Relaxed structures: Y3Sc2In3N8

In Y3Sc2In3N8, one Sc atom in 4 (site 2 of 2) was replaced by Mg or Zr. All runs used one cell of 32 atoms, in which the atoms and the lattice relaxed.

Y3Sc2In3N8 (Cm), relaxed in r2SCAN+D3(BJ)-ATM:
{"group": "Cm", "cell": {"a": 21.639, "b": 3.342, "c": 5.762, "beta": 95.2}, "sites": [["In", "2a", 0.2491, 0.5, 0.2537], ["In", "2a", 0.2512, 0, 0.7494], ["In", "2a", 0.3779, 0.5, 0.6256], ["N", "2a", 0.0583, 0, 0.6862], ["N", "2a", 0.0585, 0.5, 0.184], ["N", "2a", 0.1882, 0.5, 0.5613], ["N", "2a", 0.189, 0, 0.0641], ["N", "2a", 0.3116, 0.5, 0.9344], ["N", "2a", 0.313, 0, 0.4478], ["N", "2a", 0.4415, 0, 0.8116], ["N", "2a", 0.4416, 0.5, 0.3102], ["Sc", "2a", 0.4982, 0, 0.5002], ["Sc", "2a", 0.4991, 0.5, 0.9981], ["Y", "2a", 0.1239, 0, 0.3748], ["Y", "2a", 0.125, 0.5, 0.8743], ["Y", "2a", 0.3737, 0, 0.1243]]}

Mg substituting for Sc (site 2 of 2) in Y3Sc2In3N8 (Cm), 1 in 4, relaxed in r2SCAN:
32
Lattice="0.5126 3.356 -5.7474 -0.5119 3.3547 5.7467 10.8267 -1.6764 -0.0141" pbc="T T T"
Sc 0.532 3.355 -5.723
N 9.892 1.645 -3.979
In 2.938 3.368 -3.596
N 7.052 3.357 -3.232
Sc 0.303 1.679 -2.873
N 4.287 1.681 -2.588
Y 8.363 1.687 -2.167
N 1.443 3.322 -1.772
In 5.561 3.356 -1.468
N 9.663 0.001 -1.068
N 9.631 3.357 -1.034
Y 2.768 5.033 -0.754
Y 2.793 1.678 -0.718
N 6.76 1.67 -0.38
N 6.763 5.042 -0.382
Sc 0.02 3.355 0.024
N 4.05 -0.008 0.373
N 4.052 3.364 0.369
Y 8.083 0.001 0.724
Y 8.06 3.357 0.713
N 1.191 1.679 1.074
N 1.162 5.034 1.07
In 5.259 1.678 1.431
In 5.251 5.033 1.426
N 9.38 1.713 1.767
In 2.426 3.345 2.15
N 6.522 3.354 2.523
Mg -0.231 1.678 2.88
N 3.774 1.674 3.167
Y 7.854 1.67 3.581
N 0.933 3.388 3.974
In 5.051 3.355 4.282

Mg substituting for Sc (site 2 of 2) in Y3Sc2In3N8 (Cm), 1 in 4, relaxed in PBEsol:
32
Lattice="0.5113 3.3425 -5.7183 -0.5105 3.3408 5.7174 10.7577 -1.6695 -0.0175" pbc="T T T"
Sc 0.533 3.342 -5.695
N 9.831 1.635 -3.961
In 2.911 3.353 -3.58
N 7.02 3.344 -3.217
Sc 0.298 1.672 -2.858
Mg 0.271 5.013 -2.849
N 4.257 1.676 -2.58
Y 8.312 1.68 -2.157
N 1.426 3.305 -1.75
In 5.534 3.343 -1.463
N 9.601 0.001 -1.067
N 9.566 3.343 -1.03
Y 2.754 5.013 -0.753
Y 2.779 1.671 -0.714
N 6.729 1.662 -0.379
N 6.732 5.022 -0.38
Sc 0.022 3.342 0.021
N 4.021 -0.009 0.363
N 4.023 3.352 0.361
Y 8.034 0.001 0.718
Y 8.011 3.343 0.707
N 1.173 1.672 1.059
N 1.142 5.013 1.055
In 5.229 1.671 1.42
In 5.222 5.013 1.415
N 9.32 1.71 1.757
In 2.4 3.332 2.137
N 6.489 3.34 2.509
N 3.746 1.667 3.146
Y 7.804 1.663 3.562
N 0.918 3.378 3.966
In 5.023 3.341 4.258

Mg substituting for Sc (site 2 of 2) in Y3Sc2In3N8 (Cm), 1 in 4, relaxed in r2SCAN+D3(BJ)-ATM:
32
Lattice="0.5118 3.3475 -5.7329 -0.5111 3.3463 5.7322 10.7997 -1.6723 -0.015" pbc="T T T"
Sc 0.532 3.347 -5.709
N 9.87 1.641 -3.969
In 2.931 3.359 -3.588
N 7.033 3.349 -3.225
Sc 0.302 1.675 -2.866
N 4.276 1.675 -2.582
Y 8.343 1.683 -2.162
N 1.438 3.315 -1.769
In 5.546 3.348 -1.465
N 9.64 0.001 -1.066
N 9.609 3.348 -1.033
Y 2.76 5.021 -0.753
Y 2.785 1.673 -0.716
N 6.743 1.666 -0.38
N 6.746 5.029 -0.381
Sc 0.021 3.346 0.024
N 4.039 -0.008 0.372
N 4.043 3.356 0.367
Y 8.063 0.001 0.722
Y 8.04 3.348 0.71
N 1.187 1.675 1.072
N 1.16 5.021 1.067
In 5.247 1.673 1.427
In 5.239 5.021 1.422
N 9.358 1.708 1.762
In 2.42 3.337 2.145
N 6.505 3.345 2.515
Mg -0.231 1.673 2.873
N 3.764 1.67 3.158
Y 7.834 1.666 3.572
N 0.929 3.379 3.963
In 5.036 3.347 4.27

Zr substituting for Sc (site 2 of 2) in Y3Sc2In3N8 (Cm), 1 in 4, relaxed in r2SCAN:
32
Lattice="0.5143 3.344 -5.7495 -0.5155 3.3442 5.7496 10.8892 -1.6739 -0.0137" pbc="T T T"
N 9.987 1.69 -3.944
In 3.01 3.332 -3.608
N 7.062 3.342 -3.236
Sc 0.283 1.674 -2.872
N 4.302 1.669 -2.575
Y 8.37 1.662 -2.16
N 1.436 3.36 -1.794
In 5.595 3.343 -1.462
N 9.712 -0.002 -1.069
N 9.731 3.342 -1.093
Y 2.797 1.672 -0.724
Y 2.811 5.016 -0.709
N 6.801 1.675 -0.376
N 6.798 5.012 -0.376
Sc 0.009 0.005 0.011
Sc 0.008 3.341 0.01
N 4.07 0.003 0.367
N 4.069 3.339 0.368
Y 8.092 -0.002 0.708
Y 8.109 3.341 0.715
N 1.176 1.67 1.096
N 1.193 5.015 1.093
In 5.29 1.671 1.431
In 5.296 5.015 1.432
N 9.471 1.651 1.806
In 2.495 3.355 2.141
N 6.555 3.344 2.509
Zr -0.241 1.674 2.878
N 3.782 1.673 3.164
Y 7.854 1.677 3.589
N 0.919 3.326 3.955
In 5.076 3.343 4.286

Zr substituting for Sc (site 2 of 2) in Y3Sc2In3N8 (Cm), 1 in 4, relaxed in PBEsol:
32
Lattice="0.5123 3.3271 -5.7171 -0.5139 3.3276 5.7173 10.8222 -1.6663 -0.0163" pbc="T T T"
N 9.927 1.68 -3.921
In 2.981 3.315 -3.589
N 7.03 3.325 -3.219
Sc 0.276 1.665 -2.853
N 4.274 1.661 -2.564
Y 8.321 1.653 -2.149
N 1.419 3.342 -1.775
In 5.567 3.327 -1.455
N 9.652 -0.003 -1.066
N 9.67 3.325 -1.089
Y 2.782 1.664 -0.721
Y 2.793 4.991 -0.706
N 6.771 1.667 -0.374
N 6.767 4.986 -0.374
Sc 0.009 0.005 0.011
Sc 0.008 3.325 0.01
N 4.042 0.003 0.358
N 4.041 3.322 0.359
Y 8.046 -0.003 0.703
Y 8.061 3.323 0.71
N 1.157 1.661 1.08
N 1.172 4.989 1.079
In 5.261 1.662 1.42
In 5.266 4.99 1.422
N 9.413 1.643 1.796
In 2.468 3.338 2.128
N 6.525 3.327 2.494
Zr -0.244 1.666 2.864
N 3.754 1.665 3.143
Y 7.808 1.667 3.567
N 0.904 3.31 3.942
In 5.05 3.326 4.261

Zr substituting for Sc (site 2 of 2) in Y3Sc2In3N8 (Cm), 1 in 4, relaxed in r2SCAN+D3(BJ)-ATM:
32
Lattice="0.5132 3.3359 -5.7354 -0.5143 3.3362 5.7355 10.8626 -1.6698 -0.0138" pbc="T T T"
N 9.963 1.685 -3.935
In 3.002 3.324 -3.599
N 7.044 3.334 -3.229
Sc 0.282 1.67 -2.865
N 4.292 1.665 -2.569
Y 8.349 1.659 -2.155
N 1.433 3.351 -1.79
In 5.579 3.335 -1.459
N 9.689 -0.002 -1.067
N 9.708 3.334 -1.091
Y 2.791 1.668 -0.722
Y 2.804 5.004 -0.707
N 6.783 1.671 -0.376
N 6.78 5 -0.375
Sc 0.009 0.005 0.011
Sc 0.009 3.333 0.01
N 4.06 0.003 0.367
N 4.06 3.331 0.368
Y 8.072 -0.002 0.705
Y 8.089 3.334 0.713
N 1.174 1.666 1.092
N 1.19 5.003 1.09
In 5.277 1.667 1.427
In 5.283 5.003 1.429
N 9.449 1.648 1.801
In 2.489 3.347 2.135
N 6.539 3.336 2.502
Zr -0.24 1.671 2.872
N 3.773 1.669 3.157
Y 7.835 1.673 3.58
N 0.918 3.319 3.946
In 5.062 3.335 4.275
